Relaxed structures: ScRhFeCd

In ScRhFeCd, a fraction x of the Fe atoms was replaced by Co. Every composition used one cell of 12 atoms with 3 of these sites, and the atoms and the lattice relaxed.

ScRhFeCd (I-4m2), spin-polarized, relaxed in PBEsol:
{"group": "I-4m2", "cell": {"a": 4.452, "c": 6.274}, "sites": [["Cd", "2b", 0, 0, 0.5], ["Fe", "2d", 0, 0.5, 0.75], ["Rh", "2c", 0, 0.5, 0.25], ["Sc", "2a", 0, 0, 0]]}

ScRhFeCd (started in I-4m2), spin-polarized, relaxed in r2SCAN (doubtful):
{"group": "Imm2", "cell": {"a": 4.708, "b": 4.708, "c": 5.95}, "sites": [["Cd", "2a", 0, 0, 0.5], ["Fe", "2b", 0, 0.5, 0.7499], ["Rh", "2b", 0, 0.5, 0.2501], ["Sc", "2a", 0, 0, 0]]}

ScRhFeCd (started in I-4m2), spin-polarized, relaxed in HSE06 (doubtful):
{"group": "Imm2", "cell": {"a": 4.739, "b": 4.74, "c": 5.986}, "sites": [["Cd", "2a", 0, 0, 0.5], ["Fe", "2b", 0, 0.5, 0.7499], ["Rh", "2b", 0, 0.5, 0.2502], ["Sc", "2a", 0, 0, 0]]}

ScRhFeCd (I-4m2), spin-polarized, relaxed in HSE12s (doubtful):
{"group": "I-4m2", "cell": {"a": 4.75, "c": 6.043}, "sites": [["Cd", "2a", 0, 0, 0], ["Fe", "2c", 0, 0.5, 0.25], ["Rh", "2d", 0, 0.5, 0.75], ["Sc", "2b", 0, 0, 0.5]]}

Sc3Rh3Fe2CoCd3 (Imm2), spin-polarized, relaxed in r2SCAN (doubtful):
{"group": "Imm2", "cell": {"a": 4.302, "b": 13.101, "c": 6.919}, "sites": [["Cd", "2a", 0, 0, 0.4895], ["Cd", "4d", 0, 0.3354, 0.5029], ["Co", "2b", 0, 0.5, 0.7503], ["Fe", "4d", 0, 0.1621, 0.7479], ["Rh", "2b", 0, 0.5, 0.2501], ["Rh", "4d", 0, 0.1727, 0.2516], ["Sc", "2a", 0, 0, 0.0215], ["Sc", "4d", 0, 0.3373, 0.9919]]}

Sc3Rh3Fe2CoCd3 (Imm2), spin-polarized, relaxed in HSE06 (doubtful):
{"group": "Imm2", "cell": {"a": 4.305, "b": 13.229, "c": 7.019}, "sites": [["Cd", "2a", 0, 0, 0.5113], ["Cd", "4d", 0, 0.3358, 0.4974], ["Co", "2b", 0, 0.5, 0.2494], ["Fe", "4d", 0, 0.1625, 0.2541], ["Rh", "2b", 0, 0.5, 0.7486], ["Rh", "4d", 0, 0.1732, 0.7466], ["Sc", "2a", 0, 0, 0.9806], ["Sc", "4d", 0, 0.3374, 0.0069]]}

Sc3Rh3Fe2CoCd3 (Imm2), spin-polarized, relaxed in HSE12s (doubtful):
{"group": "Imm2", "cell": {"a": 4.392, "b": 13.621, "c": 6.822}, "sites": [["Cd", "2a", 0, 0, 0.5103], ["Cd", "4d", 0, 0.3361, 0.4978], ["Co", "2b", 0, 0.5, 0.249], ["Fe", "4d", 0, 0.164, 0.254], ["Rh", "2b", 0, 0.5, 0.7454], ["Rh", "4d", 0, 0.1727, 0.7447], ["Sc", "2a", 0, 0, 0.9841], ["Sc", "4d", 0, 0.3385, 0.0091]]}

Sc3Rh3FeCo2Cd3 (Imm2), spin-polarized, relaxed in r2SCAN (doubtful):
{"group": "Imm2", "cell": {"a": 4.387, "b": 13.111, "c": 6.736}, "sites": [["Cd", "2b", 0, 0.5, 0.5124], ["Cd", "4d", 0, 0.1702, 0.4938], ["Co", "4d", 0, 0.3304, 0.7504], ["Fe", "2a", 0, 0, 0.7498], ["Rh", "2a", 0, 0, 0.2504], ["Rh", "4d", 0, 0.3434, 0.2486], ["Sc", "2b", 0, 0.5, 0.974], ["Sc", "4d", 0, 0.172, 0.0139]]}

ScRhCoCd (Imm2), spin-polarized, relaxed in PBEsol:
{"group": "Imm2", "cell": {"a": 4.411, "b": 4.411, "c": 6.251}, "sites": [["Cd", "2a", 0, 0, 0.5], ["Co", "2b", 0, 0.5, 0.2501], ["Rh", "2b", 0, 0.5, 0.7499], ["Sc", "2a", 0, 0, 0]]}

ScRhCoCd (Imm2), spin-polarized, relaxed in r2SCAN (doubtful):
{"group": "Imm2", "cell": {"a": 4.489, "b": 4.49, "c": 6.359}, "sites": [["Cd", "2a", 0, 0, 0.5], ["Co", "2b", 0, 0.5, 0.2501], ["Rh", "2b", 0, 0.5, 0.7499], ["Sc", "2a", 0, 0, 0]]}

ScRhCoCd (Imm2), spin-polarized, relaxed in HSE06 (doubtful):
{"group": "Imm2", "cell": {"a": 4.541, "b": 4.542, "c": 6.436}, "sites": [["Cd", "2a", 0, 0, 0.4999], ["Co", "2b", 0, 0.5, 0.2502], ["Rh", "2b", 0, 0.5, 0.7499], ["Sc", "2a", 0, 0, 0]]}
